Orthorhombic Zr2MnSi4 from first principles

The starting structure is that of Zr2CuSi4 (Cmcm), with Cu replaced by Mn.

VASP relaxed the atoms and the lattice in PBE, with PBE PAW potentials (Si, Mn_pv, Zr_sv), a 520 eV cutoff, Gaussian smearing of 0.1 eV and 7×7×7 k-points along the computed cell's own vectors. The spins are collinear and spin–orbit coupling is left out, so no moment has an orbital part. An atom's moment is the part within a sphere round it, so the atoms' moments needn't add up to the cell's. In a test, such moments on V to Ni lay typically 0.2 to 0.4 μB from measured ordered moments. In a test, a search of spin orders like the one below ended with antiparallel spins for three in four known antiferromagnets, and with parallel ones for seven in eight ferromagnets.

Computing times, on virtual CPUs of a shared server
Method | k-points | Work | Runs | Total CPU time
PBE (VASP) | 7×7×7 | 1 cell of 14 atoms, relaxed | 6 | 4 h
A total includes any relaxation, mostly from another method's geometry, and further runs for band edges, spin states, other properties or references, whose cells and meshes can differ.

The PBE formation energy is against the pure elements, each relaxed by the same method, and has no fitted corrections. In a test on known compounds, such values lay typically 0.05 eV per atom from measured enthalpies, and over 0.18 in one case of ten. It doesn't show whether the crystal is stable against other compounds.

The crystal is orthorhombic, Cmcm (No. 63), with a = 3.690 Å, b = 33.364 Å, c = 3.676 Å. These and the sites are of the conventional cell, and the computed one has 14 atoms.

Element | Site | Position | Spin moment in PBE (μB)
Si | 4c | 0, 0.5236, 1/4 | 0.00
Si | 4c | 0, 0.3889, 1/4 | 0.00
Si | 4c | 0, 0.1113, 1/4 | 0.00
Si | 4c | 0, 0.2046, 3/4 | −0.06
Mn | 4c | 0, 0.2501, 1/4 | 2.05
Zr | 4c | 0, 0.6753, 1/4 | −0.08
Zr | 4c | 0, 0.0465, 3/4 | 0.00

Net spin moment of the 14-atom cell: PBE gives 3.85 μB
Formation energy: PBE gives −0.621 eV/atom
Volume: PBE gives 16.16 Å³ per atom

In PBE the state given has parallel spins, and no gap or one of under 0.1 eV. Its spins started with sizes of 4 μB on Mn. The crystal was first relaxed from a start with parallel spins, and two other patterns of signs were then tried at that geometry. The first state is the one given. The nearest other had antiparallel spins that cancel, and lay 3 meV per atom of Mn above it. So small a difference leaves the true order open. The relaxation kept the symmetry of the atoms and their starting spins. Any distortions of under 0.02 Å were then averaged out.